MoWFe2Ga4Ge4 (I-42m)

This crystal was derived from MoFeGa2Ge2 (P-4m2; itself made from MnAlGe by substitution) by replacing 50% of the Mo by W in an ordered pattern.

LDA: plane-wave DFT (GPAW), gave the structure
MACE-MPA-0: machine-learned potential, relaxed for itself
r2SCAN: meta-GGA DFT (VASP), at the LDA geometry

Computing times, on virtual CPUs of a shared server
Method | k-points | One run
LDA (GPAW) | 6×6×6 | 6.6 min on 8 CPUs
r2SCAN (VASP) | 6×6×6 | not given
MACE-MPA-0 | n/a | under 1 s on 1 CPU
One run is the wall time to compute the 12-atom cell from scratch, at fixed geometry with those k-points, plus any analysis of its bands, orbitals and charges, which differs between methods.

A machine-learned potential finds that this structure, once disturbed, distorts and gains at least 9 meV per atom. The density of states is a broadened average over interpolated bands, and can be 20% or more from the value at the Fermi level itself. The spins were started parallel, and another order may lie lower. The k-mesh alone can make changes of about 3% in the density of states, so its trend here is hardly resolved.

Formation energy (eV/atom): LDA gives −0.032, MACE-MPA-0 gives −0.014
Spin moment per atom (μB): LDA gives 0.35, r2SCAN gives 0.46
Volume per atom (Å³): LDA gives 15.22, MACE-MPA-0 gives 15.62
Density of states within 0.4 eV of E_F (states/eV per atom): LDA gives 0.70, r2SCAN gives 0.34

It has no band gap in LDA, and the states at the Fermi level are mainly Fe d and Mo d.

At 0 K, MACE-MPA-0 finds it unstable, with imaginary vibration at the zone centre (down to 67i cm⁻¹).

{"space_group": "I-42m (No. 121)", "abc_angstrom": [5.617, 5.617, 11.577], "angles": [90, 90, 90], "sites": [["Fe", "4c", 0, 0.5, 0], ["Ga", "8i", 0.2483, 0.2483, 0.3515], ["Ge", "8i", 0.2499, 0.2499, 0.1383], ["W", "2a", 0, 0, 0], ["Mo", "2b", 0, 0, 0.5]]}